Relaxed structures: Zr2N

Films of Zr2N with (001) faces were cut to different thicknesses. Each has the bulk's composition, and bare surfaces. The in-plane lattice was held at the bulk's, and all atoms relaxed.

Zr2N (I41/amd), relaxed in r2SCAN+SOC:
{"group": "I4_1/amd", "origin": 2, "cell": {"a": 4.522, "c": 9.63}, "sites": [["N", "4b", 0, 0.25, 0.375], ["Zr", "8e", 0, 0.25, 0.1424]]}

The (001) surface of Zr2N (I41/amd), 4.8 Å film, relaxed in r2SCAN:
6
Lattice="4.5225 0 0 0 4.5225 0 0 0 15.7069" pbc="T T F"
N 0 0 6.525
Zr 2.261 0 6.754
Zr 0 2.261 6.835
Zr 0 0 8.872
Zr 2.261 2.261 8.953
N 0 2.261 9.182

The (001) surface of Zr2N (I41/amd), 4.8 Å film, relaxed in PBEsol:
6
Lattice="4.4917 0 0 0 4.4917 0 0 0 15.7069" pbc="T T F"
N 0 0 6.547
Zr 2.246 0 6.76
Zr 0 2.246 6.836
Zr 0 0 8.871
Zr 2.246 2.246 8.947
N 0 2.246 9.16

The (001) surface of Zr2N (I41/amd), 4.8 Å film, relaxed in r2SCAN+SOC:
6
Lattice="4.5223 0 0 0 4.5223 0 0 0 15.7069" pbc="T T F"
N 0 0 6.525
Zr 2.261 0 6.754
Zr 0 2.261 6.835
Zr 0 0 8.872
Zr 2.261 2.261 8.953
N 0 2.261 9.182

The (001) surface of Zr2N (I41/amd), 7.1 Å film, relaxed in r2SCAN:
9
Lattice="4.5225 0 0 0 4.5225 0 0 0 18.0871" pbc="T T F"
N 0 0 6.547
Zr 2.261 0 6.703
Zr 0 2.261 6.87
Zr 0 0 8.981
N 0 2.261 9.044
Zr 2.261 2.261 9.106
Zr 0 2.261 11.217
Zr 2.261 0 11.384
N 2.261 2.261 11.541

The (001) surface of Zr2N (I41/amd), 7.1 Å film, relaxed in PBEsol:
9
Lattice="4.4917 0 0 0 4.4917 0 0 0 18.0871" pbc="T T F"
N 0 0 6.573
Zr 2.246 0 6.749
Zr 0 2.246 6.891
Zr 0 0 8.983
N 0 2.246 9.044
Zr 2.246 2.246 9.105
Zr 0 2.246 11.196
Zr 2.246 0 11.338
N 2.246 2.246 11.514

The (001) surface of Zr2N (I41/amd), 7.1 Å film, relaxed in r2SCAN+SOC:
9
Lattice="4.5223 0 0 0 4.5223 0 0 0 18.0871" pbc="T T F"
N 0 0 6.546
Zr 2.261 0 6.704
Zr 0 2.261 6.871
Zr 0 0 8.982
N 0 2.261 9.044
Zr 2.261 2.261 9.106
Zr 0 2.261 11.217
Zr 2.261 0 11.383
N 2.261 2.261 11.541

The (001) surface of Zr2N (I41/amd), 9.5 Å film, relaxed in r2SCAN:
12
Lattice="4.5225 0 0 0 4.5225 0 0 0 20.4672" pbc="T T F"
N 0 0 6.529
Zr 2.261 0 6.679
Zr 0 2.261 6.852
Zr 0 0 8.916
N 0 2.261 9.065
Zr 2.261 2.261 9.15
Zr 0 2.261 11.317
N 2.261 2.261 11.402
Zr 2.261 0 11.551
Zr 2.261 2.261 13.615
Zr 0 0 13.788
N 2.261 0 13.939

The (001) surface of Zr2N (I41/amd), 9.5 Å film, relaxed in PBEsol:
12
Lattice="4.4917 0 0 0 4.4917 0 0 0 20.4672" pbc="T T F"
N 0 0 6.576
Zr 2.246 0 6.737
Zr 0 2.246 6.887
Zr 0 0 8.934
N 0 2.246 9.075
Zr 2.246 2.246 9.166
Zr 0 2.246 11.301
N 2.246 2.246 11.392
Zr 2.246 0 11.533
Zr 2.246 2.246 13.58
Zr 0 0 13.73
N 2.246 0 13.892

The (001) surface of Zr2N (I41/amd), 9.5 Å film, relaxed in r2SCAN+SOC:
12
Lattice="4.5223 0 0 0 4.5223 0 0 0 20.4672" pbc="T T F"
N 0 0 6.529
Zr 2.261 0 6.68
Zr 0 2.261 6.853
Zr 0 0 8.917
N 0 2.261 9.065
Zr 2.261 2.261 9.15
Zr 0 2.261 11.317
N 2.261 2.261 11.402
Zr 2.261 0 11.55
Zr 2.261 2.261 13.614
Zr 0 0 13.788
N 2.261 0 13.938

The (001) surface of Zr2N (I41/amd), 11.9 Å film, relaxed in r2SCAN:
15
Lattice="4.5225 0 0 0 4.5225 0 0 0 22.8474" pbc="T T F"
N 0 0 6.519
Zr 2.261 0 6.673
Zr 0 2.261 6.85
Zr 0 0 8.91
N 0 2.261 9.051
Zr 2.261 2.261 9.126
Zr 0 2.261 11.26
N 2.261 2.261 11.424
Zr 2.261 0 11.588
Zr 2.261 2.261 13.721
N 2.261 0 13.797
Zr 0 0 13.937
Zr 2.261 0 15.997
Zr 0 2.261 16.174
N 0 0 16.329

The (001) surface of Zr2N (I41/amd), 11.9 Å film, relaxed in PBEsol:
15
Lattice="4.4917 0 0 0 4.4917 0 0 0 22.8474" pbc="T T F"
N 0 0 6.581
Zr 2.246 0 6.744
Zr 0 2.246 6.9
Zr 0 0 8.951
N 0 2.246 9.075
Zr 2.246 2.246 9.162
Zr 0 2.246 11.265
N 2.246 2.246 11.424
Zr 2.246 0 11.583
Zr 2.246 2.246 13.686
N 2.246 0 13.773
Zr 0 0 13.897
Zr 2.246 0 15.947
Zr 0 2.246 16.104
N 0 0 16.267

The (001) surface of Zr2N (I41/amd), 11.9 Å film, relaxed in r2SCAN+SOC:
15
Lattice="4.5223 0 0 0 4.5223 0 0 0 22.8474" pbc="T T F"
N 0 0 6.52
Zr 2.261 0 6.675
Zr 0 2.261 6.851
Zr 0 0 8.912
N 0 2.261 9.051
Zr 2.261 2.261 9.127
Zr 0 2.261 11.26
N 2.261 2.261 11.424
Zr 2.261 0 11.587
Zr 2.261 2.261 13.72
N 2.261 0 13.796
Zr 0 0 13.936
Zr 2.261 0 15.996
Zr 0 2.261 16.173
N 0 0 16.328
